Relaxed structures: CdZnO2

One point defect at a time was put into CdZnO2: Zn vacancy; Cd vacancy. The perfect cell has 28 atoms. Its lattice was held, and the atoms relaxed.

A neutral Zn vacancy in CdZnO2 (R3m), 28-atom cell, spin-polarized, relaxed in PBEsol (Quantum ESPRESSO):
{"group": "R3", "cell": {"a": 8.887, "c": 17.009}, "sites": [["Cd", "3a", 0, 0, 0.8491], ["Cd", "9b", 0.0413, 0.8068, 0.5197], ["Cd", "9b", 0.142, 0.4226, 0.8545], ["O", "3a", 0, 0, 0.2291], ["O", "3a", 0, 0, 0.7221], ["O", "9b", 0.0432, 0.8116, 0.9103], ["O", "9b", 0.0436, 0.6082, 0.0653], ["O", "9b", 0.1348, 0.4314, 0.7248], ["O", "9b", 0.14, 0.4309, 0.2427], ["Zn", "9b", 0.0386, 0.8067, 0.0238], ["Zn", "9b", 0.141, 0.4292, 0.3566]]}

A neutral Cd vacancy in CdZnO2 (R3m), 28-atom cell, spin-polarized, relaxed in PBEsol (Quantum ESPRESSO):
{"group": "R3", "cell": {"a": 8.887, "c": 17.009}, "sites": [["Cd", "9b", 0.0601, 0.8107, 0.6635], ["Cd", "9b", 0.1438, 0.416, 0.9986], ["O", "3a", 0, 0, 0.383], ["O", "3a", 0, 0, 0.8583], ["O", "9b", 0.0419, 0.8126, 0.0553], ["O", "9b", 0.0467, 0.8096, 0.5344], ["O", "9b", 0.1401, 0.4259, 0.8696], ["O", "9b", 0.1483, 0.424, 0.3837], ["Zn", "3a", 0, 0, 0.4982], ["Zn", "9b", 0.047, 0.8125, 0.1671], ["Zn", "9b", 0.1475, 0.4325, 0.4991]]}
